Relaxed structures: Ba2Zn

Films of Ba2Zn with (110) faces were cut to different thicknesses. Each has the bulk's composition, and bare surfaces. The in-plane lattice was held at the bulk's, and all atoms relaxed.

The (110) surface of Ba2Zn (I4/mmm), 5.7 Å film, relaxed in r2SCAN:
6
Lattice="8.1671 0.0431 0 -2.1382 5.4665 0 0 0 15.8664" pbc="T T F"
Ba 1.867 0.73 6.401
Ba 4.162 4.779 6.401
Zn -1.069 2.733 6.842
Zn 0 0 9.024
Ba 5.231 2.046 9.465
Ba 0.798 3.464 9.465

The (110) surface of Ba2Zn (I4/mmm), 5.7 Å film, relaxed in PBEsol:
6
Lattice="7.8542 -0.0115 0 -2.0923 5.349 0 0 0 15.8664" pbc="T T F"
Ba 1.827 0.715 6.421
Ba 3.935 4.623 6.421
Zn -1.046 2.674 6.877
Zn 0 0 8.99
Ba 4.981 1.948 9.445
Ba 0.781 3.389 9.445

The (110) surface of Ba2Zn (I4/mmm), 8.6 Å film, relaxed in r2SCAN:
9
Lattice="8.1671 0.0431 0 -2.1382 5.4665 0 0 0 18.7329" pbc="T T F"
Ba 1.809 0.708 6.455
Ba 4.219 4.802 6.455
Zn -1.069 2.733 6.65
Zn 0 0 9.366
Ba 5.301 2.073 9.366
Ba 0.728 3.436 9.366
Zn -1.069 2.733 12.083
Ba 1.809 0.708 12.278
Ba 4.219 4.802 12.278

The (110) surface of Ba2Zn (I4/mmm), 8.6 Å film, relaxed in PBEsol:
9
Lattice="7.8542 -0.0115 0 -2.0923 5.349 0 0 0 18.7329" pbc="T T F"
Ba 1.766 0.691 6.507
Ba 3.996 4.647 6.507
Zn -1.046 2.674 6.7
Zn 0 0 9.366
Ba 5.052 1.976 9.366
Ba 0.71 3.361 9.366
Zn -1.046 2.674 12.033
Ba 1.766 0.691 12.226
Ba 3.996 4.647 12.226

The (110) surface of Ba2Zn (I4/mmm), 11.5 Å film, relaxed in r2SCAN:
12
Lattice="8.1671 0.0431 0 -2.1382 5.4665 0 0 0 21.5993" pbc="T T F"
Ba 1.829 0.715 6.405
Ba 4.2 4.794 6.405
Zn -1.069 2.733 6.634
Zn 0 0 9.151
Ba 5.317 2.08 9.393
Ba 0.712 3.43 9.393
Ba 1.781 0.697 12.206
Ba 4.248 4.813 12.206
Zn -1.069 2.733 12.448
Zn 0 0 14.965
Ba 5.269 2.061 15.195
Ba 0.76 3.449 15.195

The (110) surface of Ba2Zn (I4/mmm), 11.5 Å film, relaxed in PBEsol:
12
Lattice="7.8542 -0.0115 0 -2.0923 5.349 0 0 0 21.5993" pbc="T T F"
Ba 1.787 0.699 6.497
Ba 3.975 4.638 6.497
Zn -1.046 2.674 6.724
Zn 0 0 9.196
Ba 5.069 1.983 9.432
Ba 0.693 3.355 9.432
Ba 1.739 0.68 12.167
Ba 4.023 4.657 12.167
Zn -1.046 2.674 12.404
Zn 0 0 14.875
Ba 5.021 1.964 15.102
Ba 0.741 3.374 15.102

The (110) surface of Ba2Zn (I4/mmm), 14.3 Å film, relaxed in r2SCAN:
15
Lattice="8.1671 0.0431 0 -2.1382 5.4665 0 0 0 24.4658" pbc="T T F"
Ba 1.816 0.71 6.366
Ba 4.213 4.799 6.366
Zn -1.069 2.733 6.605
Zn 0 0 9.174
Ba 5.317 2.08 9.339
Ba 0.712 3.43 9.339
Ba 1.772 0.693 12.233
Zn -1.069 2.733 12.233
Ba 4.257 4.817 12.233
Ba 5.317 2.08 15.126
Ba 0.712 3.43 15.126
Zn 0 0 15.292
Zn -1.069 2.733 17.861
Ba 1.816 0.71 18.1
Ba 4.213 4.799 18.1

The (110) surface of Ba2Zn (I4/mmm), 14.3 Å film, relaxed in PBEsol:
15
Lattice="7.8542 -0.0115 0 -2.0923 5.349 0 0 0 24.4658" pbc="T T F"
Ba 1.772 0.693 6.485
Ba 3.99 4.644 6.485
Zn -1.046 2.674 6.726
Zn 0 0 9.241
Ba 5.061 1.979 9.406
Ba 0.701 3.358 9.406
Ba 1.728 0.676 12.233
Zn -1.046 2.674 12.233
Ba 4.034 4.662 12.233
Ba 5.061 1.979 15.06
Ba 0.701 3.358 15.06
Zn 0 0 15.225
Zn -1.046 2.674 17.74
Ba 1.772 0.693 17.981
Ba 3.99 4.644 17.981
